Computed properties of Cu2Zn3 (R-3m)

Cu2Zn3 was built from Pd2Zn3 (R-3m) by replacing Pd by Cu.

Method
We optimised the atoms and lattice with plane-wave r2SCAN in our DFT code, keeping the symmetry. For comparison we relaxed it with the hybrid HSE06 (our DFT code), PBEsol (our DFT code) and the machine-learned potential PET-MAD-S 1.6.

Computing times, on virtual CPUs of a shared AMD EPYC server
Method | k-points | One run
r2SCAN (our DFT code) | 11×11×11 | 51 s on 1 CPU
r2SCAN (VASP) | 11×11×11 | not given
PBEsol (our DFT code) | 11×11×11 | 34 s on 1 CPU
r2SCAN+D3(BJ) (our DFT code) | 11×11×11 | 34 s on 1 CPU
rMS-RPBEl (VASP) | 11×11×11 | not given
HSE06 (our DFT code) | 9×9×9 | 61 s on 6 CPUs
PET-MAD-S 1.6 | n/a | under 1 s on 1 CPU
One run is the wall time to compute the 5-atom cell from scratch, at fixed geometry with those k-points, plus any analysis of its bands, orbitals and charges, which differs between methods.

A machine-learned potential finds that this structure, once disturbed, distorts and gains at least 20 meV per atom. HSE06 tends to make a metal's bands too wide and its moments too large, so a GGA is often nearer to measurement. The density of states is a broadened average over interpolated bands, and can be 20% or more from the value at the Fermi level itself.

Structure
The crystal is trigonal (R-3m). Its primitive cell in fractional coordinates:
a, b, c = 4.895, 4.895, 4.895 Å; α, β, γ = 50.14°, 50.14°, 50.14°
Zn 0 0 0
Zn 0.2056 0.2056 0.2056
Zn 0.7944 0.7944 0.7944
Cu 0.4017 0.4017 0.4017
Cu 0.5983 0.5983 0.5983

Properties
Property | Method and value
Formation energy (eV/atom) | r2SCAN gives −0.083, HSE06 gives −0.100, PBEsol gives −0.078, PET-MAD-S 1.6 gives −0.105
Volume per atom (Å³) | r2SCAN gives 12.72, HSE06 gives 13.31, PBEsol gives 12.58, PET-MAD-S 1.6 gives 12.71
Bulk modulus (GPa) | PET-MAD-S 1.6 gives 110
Density of states at E_F (states/eV per atom) | r2SCAN gives 0.20, HSE06 gives 0.18, PBEsol gives 0.21
Highest phonon at Γ (cm⁻¹) | PBEsol gives 207, PET-MAD-S 1.6 gives 200

It has no band gap in r2SCAN. It has none in HSE06 either.

Stability
At 0 K, PET-MAD-S 1.6 finds it unstable, with imaginary vibration in a supercell of 40 atoms (down to 37i cm⁻¹).